Relaxed structures: Y3PtGa3Sn2

One point defect at a time was put into Y3PtGa3Sn2: Sn vacancy; C interstitial. The perfect cell has 27 atoms. Its lattice was held, and the atoms relaxed.

Y3PtGa3Sn2 (P31m), relaxed in r2SCAN:
{"group": "P31m", "cell": {"a": 7.305, "c": 4.317}, "sites": [["Ga", "3c", 0, 0.7763, 0.5004], ["Pt", "1a", 0, 0, 0.0003], ["Sn", "2b", "1/3", "2/3", 0.4996], ["Y", "3c", 0, 0.3916, 0.9997]]}

Y3PtGa3Sn2 (P31m), relaxed in PBEsol:
{"group": "P31m", "cell": {"a": 7.226, "c": 4.277}, "sites": [["Ga", "3c", 0, 0.774, 0.5003], ["Pt", "1a", 0, 0, 0.0002], ["Sn", "2b", "1/3", "2/3", 0.4998], ["Y", "3c", 0, 0.3941, 0.9998]]}

A neutral Sn vacancy in Y3PtGa3Sn2 (P31m), 27-atom cell, relaxed in r2SCAN:
{"group": "R3", "cell": {"a": 12.653, "c": 12.951}, "sites": [["Ga", "9b", 0.1396, 0.7281, 0.8348], ["Ga", "9b", 0.1499, 0.7431, 0.4981], ["Ga", "9b", 0.1632, 0.7392, 0.1682], ["Pt", "9b", 0.0002, 0.6659, 0.6673], ["Sn", "3a", 0, 0, 0.1732], ["Sn", "3a", 0, 0, 0.8244], ["Sn", "9b", 0.011, 0.3379, 0.8332], ["Y", "9b", 0.0674, 0.1982, 0.3448], ["Y", "9b", 0.0701, 0.1983, 0.9986], ["Y", "9b", 0.071, 0.2008, 0.6558]]}

A neutral Sn vacancy in Y3PtGa3Sn2 (P31m), 27-atom cell, relaxed in PBEsol:
{"group": "R3", "cell": {"a": 12.515, "c": 12.832}, "sites": [["Ga", "9b", 0.1418, 0.7298, 0.5013], ["Ga", "9b", 0.152, 0.7445, 0.165], ["Ga", "9b", 0.1634, 0.7392, 0.8347], ["Pt", "9b", 0.0002, 0.6662, 0.6671], ["Sn", "3a", 0, 0, 0.4916], ["Sn", "3a", 0, 0, 0.8391], ["Sn", "9b", 0.0116, 0.3387, 0.4999], ["Y", "9b", 0.0648, 0.1963, 0.0119], ["Y", "9b", 0.0684, 0.1995, 0.3227], ["Y", "9b", 0.0695, 0.1979, 0.6649]]}

A neutral C interstitial in Y3PtGa3Sn2 (P31m), 27-atom cell, relaxed in r2SCAN:
28
Lattice="3.6526 6.3265 4.3171 -7.3052 0 4.3171 3.6526 -6.3265 4.3171" pbc="T T T"
Ga -0.82 -1.342 2.117
Ga 1.596 0.052 2.117
Ga -0.823 1.453 2.119
Y 1.417 -2.427 4.269
Y -2.836 0.041 4.332
Pt 0.006 0.016 4.335
Y 1.406 2.49 4.332
Sn 0.023 -4.249 6.419
Sn 3.692 -2.131 6.419
Ga -0.794 -1.467 6.45
Ga 1.691 -0.033 6.45
Sn -3.746 2.125 6.483
Sn 0.056 4.32 6.483
Sn -3.631 -1.911 6.556
Ga -0.835 1.473 6.588
Sn 3.494 2.203 6.556
Pt 0.199 -0.317 8.515
Y -2.21 -3.826 8.551
Y 4.442 0.015 8.551
Y 1.559 -2.673 8.655
Y -2.777 0.164 8.738
Y 1.27 2.501 8.738
Y -2.155 3.76 8.68
C -0.944 1.662 8.763
Ga -0.789 -1.402 10.734
Ga 1.632 -0.004 10.734
Ga -0.91 1.603 10.859
Pt 0.009 0.012 12.885

A neutral C interstitial in Y3PtGa3Sn2 (P31m), 27-atom cell, relaxed in PBEsol:
28
Lattice="3.6128 6.2576 4.2774 -7.2256 0 4.2774 3.6128 -6.2576 4.2774" pbc="T T T"
Ga -0.824 -1.344 2.099
Ga 1.6 0.055 2.099
Ga -0.818 1.443 2.091
Y 1.406 -2.409 4.239
Y -2.83 0.036 4.289
Pt -0.001 0.029 4.286
Y 1.407 2.482 4.289
Sn 0.022 -4.208 6.359
Sn 3.657 -2.109 6.359
Ga -0.793 -1.473 6.376
Ga 1.696 -0.037 6.376
Sn -3.682 2.103 6.428
Sn 0.043 4.254 6.428
Sn -3.593 -1.897 6.503
Ga -0.824 1.455 6.499
Sn 3.463 2.176 6.503
Pt 0.174 -0.274 8.415
Y -2.166 -3.77 8.48
Y 4.371 0.004 8.48
Y 1.544 -2.648 8.566
Y -2.129 3.714 8.608
Y -2.771 0.161 8.662
C -0.932 1.641 8.704
Y 1.269 2.494 8.662
Ga -0.784 -1.394 10.629
Ga 1.623 -0.004 10.629
Ga -0.903 1.591 10.792
Pt 0.007 0.015 12.768
